Relaxed structures: TiO2

A uniaxial stress strained TiO2 along [001]. Positive strain is tensile. The atoms and the rest of the lattice relaxed, so that the only stress is the imposed one.

TiO2 (P42/mnm), relaxed in PBE+D3(BJ)-ATM (our DFT code):
{"group": "P4_2/mnm", "cell": {"a": 4.613, "c": 2.956}, "sites": [["O", "4g", 0.1955, 0.8045, 0], ["Ti", "2b", 0, 0, 0.5]]}

TiO2 (P42/mnm), relaxed in PBE+U (SIESTA):
{"group": "P4_2/mnm", "cell": {"a": 4.661, "c": 3.028}, "sites": [["O", "4g", 0.1944, 0.8056, 0], ["Ti", "2b", 0, 0, 0.5]]}

TiO2 (P42/mnm), -0.8% uniaxial strain along [001], relaxed in PBE (VASP):
{"group": "P4_2/mnm", "cell": {"a": 4.659, "c": 2.944}, "sites": [["O", "4g", 0.1951, 0.8049, 0], ["Ti", "2b", 0, 0, 0.5]]}

TiO2 (P42/mnm), -0.8% uniaxial strain along [001], relaxed in PBE+D3(BJ)-ATM (our DFT code):
{"group": "P4_2/mnm", "cell": {"a": 4.626, "c": 2.932}, "sites": [["O", "4g", 0.1957, 0.8043, 0], ["Ti", "2b", 0, 0, 0.5]]}

TiO2 (P42/mnm), -0.8% uniaxial strain along [001], relaxed in r2SCAN (our DFT code):
{"group": "P4_2/mnm", "cell": {"a": 4.609, "c": 2.93}, "sites": [["O", "4g", 0.1955, 0.8045, 0], ["Ti", "2b", 0, 0, 0.5]]}

TiO2 (P42/mnm), -0.8% uniaxial strain along [001], relaxed in PBE+U (SIESTA):
{"group": "P4_2/mnm", "cell": {"a": 4.673, "c": 3.004}, "sites": [["O", "4g", 0.1946, 0.8054, 0], ["Ti", "2b", 0, 0, 0.5]]}

TiO2 (P42/mnm), -1.6% uniaxial strain along [001], relaxed in PBE (VASP):
{"group": "P4_2/mnm", "cell": {"a": 4.672, "c": 2.92}, "sites": [["O", "4g", 0.1952, 0.8048, 0], ["Ti", "2b", 0, 0, 0.5]]}

TiO2 (P42/mnm), -1.6% uniaxial strain along [001], relaxed in PBE+D3(BJ)-ATM (our DFT code):
{"group": "P4_2/mnm", "cell": {"a": 4.638, "c": 2.908}, "sites": [["O", "4g", 0.1958, 0.8042, 0], ["Ti", "2b", 0, 0, 0.5]]}

TiO2 (P42/mnm), -1.6% uniaxial strain along [001], relaxed in r2SCAN (our DFT code):
{"group": "P4_2/mnm", "cell": {"a": 4.621, "c": 2.906}, "sites": [["O", "4g", 0.1957, 0.8043, 0], ["Ti", "2b", 0, 0, 0.5]]}

TiO2 (P42/mnm), -1.6% uniaxial strain along [001], relaxed in PBE+U (SIESTA):
{"group": "P4_2/mnm", "cell": {"a": 4.686, "c": 2.98}, "sites": [["O", "4g", 0.1948, 0.8052, 0], ["Ti", "2b", 0, 0, 0.5]]}

TiO2 (P42/mnm), -2.4% uniaxial strain along [001], relaxed in PBE (VASP):
{"group": "P4_2/mnm", "cell": {"a": 4.685, "c": 2.896}, "sites": [["O", "4g", 0.1954, 0.8046, 0], ["Ti", "2b", 0, 0, 0.5]]}

TiO2 (P42/mnm), -2.4% uniaxial strain along [001], relaxed in PBE+D3(BJ)-ATM (our DFT code):
{"group": "P4_2/mnm", "cell": {"a": 4.651, "c": 2.885}, "sites": [["O", "4g", 0.196, 0.804, 0], ["Ti", "2b", 0, 0, 0.5]]}

TiO2 (P42/mnm), -2.4% uniaxial strain along [001], relaxed in r2SCAN (our DFT code):
{"group": "P4_2/mnm", "cell": {"a": 4.634, "c": 2.883}, "sites": [["O", "4g", 0.1959, 0.8041, 0], ["Ti", "2b", 0, 0, 0.5]]}

TiO2 (P42/mnm), -2.4% uniaxial strain along [001], relaxed in PBE+U (SIESTA):
{"group": "P4_2/mnm", "cell": {"a": 4.699, "c": 2.956}, "sites": [["O", "4g", 0.195, 0.805, 0], ["Ti", "2b", 0, 0, 0.5]]}

TiO2 (P42/mnm), -2.4% uniaxial strain along [001], other dimensions held, relaxed in PBE (VASP):
{"group": "P4_2/mnm", "cell": {"a": 4.647, "c": 2.896}, "sites": [["O", "4g", 0.1961, 0.8039, 0], ["Ti", "2b", 0, 0, 0.5]]}

TiO2 (P42/mnm), -2.4% uniaxial strain along [001], other dimensions held, relaxed in PBE+D3(BJ)-ATM (our DFT code):
{"group": "P4_2/mnm", "cell": {"a": 4.613, "c": 2.885}, "sites": [["O", "4g", 0.1967, 0.8033, 0], ["Ti", "2b", 0, 0, 0.5]]}

TiO2 (P42/mnm), -2.4% uniaxial strain along [001], other dimensions held, relaxed in r2SCAN (our DFT code):
{"group": "P4_2/mnm", "cell": {"a": 4.597, "c": 2.883}, "sites": [["O", "4g", 0.1965, 0.8035, 0], ["Ti", "2b", 0, 0, 0.5]]}

TiO2 (P42/mnm), -2.4% uniaxial strain along [001], other dimensions held, relaxed in PBE+U (SIESTA):
{"group": "P4_2/mnm", "cell": {"a": 4.661, "c": 2.956}, "sites": [["O", "4g", 0.1955, 0.8045, 0], ["Ti", "2b", 0, 0, 0.5]]}
